Relaxed structures: Sb2Se2Te

Biaxial strain was applied to Sb2Se2Te in the (0001) plane. Positive strain is tensile. The atoms and the rest of the lattice relaxed, so that the only stress is the imposed one.

Sb2Se2Te (R3m), -1.5% biaxial strain in the (0001) plane, relaxed in PBE+D3(BJ) (VASP):
{"group": "R3m", "cell": {"a": 4.045, "c": 29.064}, "sites": [["Sb", "3a", 0, 0, 0.401], ["Sb", "3a", 0, 0, 0.6076], ["Se", "3a", 0, 0, 0.0032], ["Se", "3a", 0, 0, 0.2207], ["Te", "3a", 0, 0, 0.7965]]}

Sb2Se2Te (R3m), +1.5% biaxial strain in the (0001) plane, relaxed in PBE+D3(BJ) (VASP):
{"group": "R3m", "cell": {"a": 4.169, "c": 28.135}, "sites": [["Sb", "3a", 0, 0, 0.3926], ["Sb", "3a", 0, 0, 0.5987], ["Se", "3a", 0, 0, 0.7795], ["Se", "3a", 0, 0, 0.9969], ["Te", "3a", 0, 0, 0.2031]]}

Sb2Se2Te (R3m), +3% biaxial strain in the (0001) plane, relaxed in PBE+D3(BJ) (VASP):
{"group": "R3m", "cell": {"a": 4.23, "c": 27.672}, "sites": [["Sb", "3a", 0, 0, 0.3928], ["Sb", "3a", 0, 0, 0.5986], ["Se", "3a", 0, 0, 0.7795], ["Se", "3a", 0, 0, 0.997], ["Te", "3a", 0, 0, 0.2029]]}

Sb2Se2Te (R3m), +3% biaxial strain in the (0001) plane, other dimensions held, relaxed in PBE+D3(BJ) (VASP):
{"group": "R3m", "cell": {"a": 4.23, "c": 28.603}, "sites": [["Sb", "3a", 0, 0, 0.3917], ["Sb", "3a", 0, 0, 0.5999], ["Se", "3a", 0, 0, 0.7769], ["Se", "3a", 0, 0, 0.9967], ["Te", "3a", 0, 0, 0.2056]]}
